In3Al2P5 (Cm)

The starting structure is that of InP (F-43m), with 2/5 of the In replaced by Al in one ordered arrangement.

HSE06: hybrid DFT, gave the structure
r2SCAN: meta-GGA DFT, relaxed for itself
PET-MAD-S 1.6: machine-learned potential, relaxed for itself

Computing times, on virtual CPUs of a shared AMD EPYC server
Method | k-points | One run
HSE06 | 7×7×7 | 2.3 min on 8 CPUs
r2SCAN | 7×7×7 | 3.9 min on 1 CPU
r2SCAN+D4 | 7×7×7 | 1.7 min on 1 CPU
HSEsol | 4×4×4 | 1.9 min on 2 CPUs
PET-MAD-S 1.6 | n/a | under 1 s on 1 CPU
One run is the wall time to compute the 10-atom cell from scratch, at fixed geometry with those k-points, plus any analysis of its bands, orbitals and charges, which differs between methods. Semilocal runs correct the energies, forces and stresses of HSEsol for a coarse k-mesh, and a single run's time leaves them out.

The formation energy's elemental references include orthorhombic P. The hardness isn't simulated, but is estimated as 0.151 times the shear modulus, by Teter's empirical rule. In tests on known covalent crystals, that was typically within 20% of the measured hardness, and at times 50% off. It leaves out the hardening of real samples by alloying, dopants and other defects.

Monoclinic, Cm (No. 8), with a = 13.424 Å, b = 4.045 Å, c = 9.913 Å, β = 119.5°
Al 2a (0.0029, 0, 0.008), 2a (0.5975, 0, 0.392)
P 2a (0.7905, 0, 0.450), 2a (0.4126, 0, 0.872), 2a (0.0075, 0, 0.252), 2a (0.5977, 0, 0.631), 2a (0.1905, 0, 0.044)
In 2a (0.2009, 0, 0.794), 2a (0.8002, 0, 0.200), 2a (0.3996, 0, 0.606)

Property | HSE06 | r2SCAN | PET-MAD-S 1.6
Band gap (eV) | 2.18 | 1.82 | n/a
Formation energy (eV/atom) | −0.486 | −0.516 | −0.508
Volume per atom (Å³) | 23.43 | 23.48 | 23.47
Bulk modulus (GPa) | n/a | n/a | 70
Vickers hardness estimate (GPa) | n/a | n/a | 5.4
Harmonic-mean electron mass (m_e) | n/a | 0.350 | n/a

PBEsol in a DFT program disagrees on the formation energy, giving −0.350 eV/atom.

At 0 K, PBEsol in a DFT program finds no imaginary vibration at the zone centre.